Relaxed structures: Ga4AlN2As3

Hydrostatic pressure was applied to Ga4AlN2As3. The atoms and the lattice relaxed at each pressure.

Ga4AlN2As3 (R3m), at 5 GPa, relaxed in r2SCAN (VASP):
{"group": "R3m", "cell": {"a": 3.607, "c": 44.987}, "sites": [["Al", "3a", 0, 0, 0.8129], ["As", "3a", 0, 0, 0.351], ["As", "3a", 0, 0, 0.7594], ["As", "3a", 0, 0, 0.9426], ["Ga", "3a", 0, 0, 0.1992], ["Ga", "3a", 0, 0, 0.4038], ["Ga", "3a", 0, 0, 0.5865], ["Ga", "3a", 0, 0, 0.9952], ["N", "3a", 0, 0, 0.156], ["N", "3a", 0, 0, 0.5435]]}

Ga4AlN2As3 (R3m), at 5 GPa, relaxed in PBEsol (VASP):
{"group": "R3m", "cell": {"a": 3.594, "c": 45.05}, "sites": [["Al", "3a", 0, 0, 0.8133], ["As", "3a", 0, 0, 0.3511], ["As", "3a", 0, 0, 0.7597], ["As", "3a", 0, 0, 0.9426], ["Ga", "3a", 0, 0, 0.1993], ["Ga", "3a", 0, 0, 0.4037], ["Ga", "3a", 0, 0, 0.586], ["Ga", "3a", 0, 0, 0.9949], ["N", "3a", 0, 0, 0.1561], ["N", "3a", 0, 0, 0.5433]]}

Ga4AlN2As3 (R3m), at 10 GPa, relaxed in r2SCAN (VASP):
{"group": "R3m", "cell": {"a": 3.554, "c": 44.544}, "sites": [["Al", "3a", 0, 0, 0.1869], ["As", "3a", 0, 0, 0.0573], ["As", "3a", 0, 0, 0.2403], ["As", "3a", 0, 0, 0.6488], ["Ga", "3a", 0, 0, 0.005], ["Ga", "3a", 0, 0, 0.4137], ["Ga", "3a", 0, 0, 0.5963], ["Ga", "3a", 0, 0, 0.8008], ["N", "3a", 0, 0, 0.4568], ["N", "3a", 0, 0, 0.8442]]}

Ga4AlN2As3 (R3m), at 10 GPa, relaxed in PBEsol (VASP):
{"group": "R3m", "cell": {"a": 3.535, "c": 44.644}, "sites": [["Al", "3a", 0, 0, 0.1864], ["As", "3a", 0, 0, 0.0573], ["As", "3a", 0, 0, 0.2398], ["As", "3a", 0, 0, 0.6486], ["Ga", "3a", 0, 0, 0.0053], ["Ga", "3a", 0, 0, 0.4143], ["Ga", "3a", 0, 0, 0.5964], ["Ga", "3a", 0, 0, 0.8007], ["N", "3a", 0, 0, 0.457], ["N", "3a", 0, 0, 0.8441]]}

Ga4AlN2As3 (R3m), at 15 GPa, relaxed in r2SCAN (VASP):
{"group": "R3m", "cell": {"a": 3.508, "c": 44.169}, "sites": [["Al", "3a", 0, 0, 0.8132], ["As", "3a", 0, 0, 0.3513], ["As", "3a", 0, 0, 0.76], ["As", "3a", 0, 0, 0.9428], ["Ga", "3a", 0, 0, 0.1993], ["Ga", "3a", 0, 0, 0.4036], ["Ga", "3a", 0, 0, 0.5861], ["Ga", "3a", 0, 0, 0.9949], ["N", "3a", 0, 0, 0.1557], ["N", "3a", 0, 0, 0.543]]}

Ga4AlN2As3 (R3m), at 15 GPa, relaxed in PBEsol (VASP):
{"group": "R3m", "cell": {"a": 3.484, "c": 44.32}, "sites": [["Al", "3a", 0, 0, 0.1862], ["As", "3a", 0, 0, 0.0572], ["As", "3a", 0, 0, 0.2394], ["As", "3a", 0, 0, 0.6484], ["Ga", "3a", 0, 0, 0.0055], ["Ga", "3a", 0, 0, 0.4146], ["Ga", "3a", 0, 0, 0.5965], ["Ga", "3a", 0, 0, 0.8007], ["N", "3a", 0, 0, 0.4573], ["N", "3a", 0, 0, 0.8442]]}
